Relaxed structures: Sc4SbTe3

One point defect at a time was put into Sc4SbTe3: Te vacancy (site 1 of 2); Sc interstitial. The perfect cell has 32 atoms. Its lattice was held, and the atoms relaxed.

Sc4SbTe3 (I4/mmm), relaxed in PBEsol:
{"group": "I4/mmm", "cell": {"a": 5.801, "c": 11.627}, "sites": [["Sb", "2a", 0, 0, 0], ["Sc", "4c", 0, 0.5, 0], ["Sc", "4e", 0, 0, 0.2435], ["Te", "2b", 0, 0, 0.5], ["Te", "4d", 0, 0.5, 0.25]]}

A neutral Te vacancy (site 1 of 2) in Sc4SbTe3 (I4/mmm), 32-atom cell, relaxed in PBEsol:
{"group": "I4/mmm", "cell": {"a": 8.203, "c": 23.254}, "sites": [["Sb", "4c", 0, 0.5, 0], ["Sb", "4e", 0, 0, 0.2492], ["Sc", "4e", 0, 0, 0.1277], ["Sc", "4e", 0, 0, 0.3718], ["Sc", "8f", 0.25, 0.25, 0.25], ["Sc", "8g", 0, 0.5, 0.1208], ["Sc", "8h", 0.2484, 0.2484, 0], ["Te", "2b", 0, 0, 0.5], ["Te", "4d", 0, 0.5, 0.25], ["Te", "16m", 0.2492, 0.2492, 0.1247]]}

A neutral Sc interstitial in Sc4SbTe3 (I4/mmm), 32-atom cell, relaxed in PBEsol:
33
Lattice="5.8007 5.8007 0 -5.8007 5.8007 0 0 5.8007 11.6268" pbc="T T T"
Sb -0.129 5.817 0.036
Te -2.681 2.933 0.104
Sc -1.624 10.13 1.44
Te -2.66 5.932 2.818
Te -0.176 2.86 2.853
Sc 0.209 5.654 2.883
Te -0.08 8.608 2.983
Sc 2.757 8.914 2.982
Te 3.016 5.992 3.128
Sc 0.352 11.684 3.057
Sc -3.232 8.655 3.37
Sb 3.024 8.758 5.745
Sc 2.697 11.666 5.686
Te -0.162 5.793 5.796
Sc -5.625 8.686 5.75
Sc 0.178 8.68 5.878
Te -0.164 11.589 5.899
Sc 2.668 5.87 5.957
Sb -2.774 8.756 6.06
Sc 2.632 8.62 8.484
Te 3.08 11.539 8.52
Te -0.196 14.566 8.613
Sc 0.235 5.885 8.697
Te -0.19 8.763 8.738
Te -2.721 11.545 8.751
Sc 0.227 11.676 8.814
Sc -3.143 8.626 8.856
Sc 2.629 11.809 11.256
Te -2.788 14.409 11.282
Sc 0.335 14.409 11.411
Sb -0.06 5.881 11.578
Sc 0.201 8.798 11.591
Sc -3.017 11.538 11.571
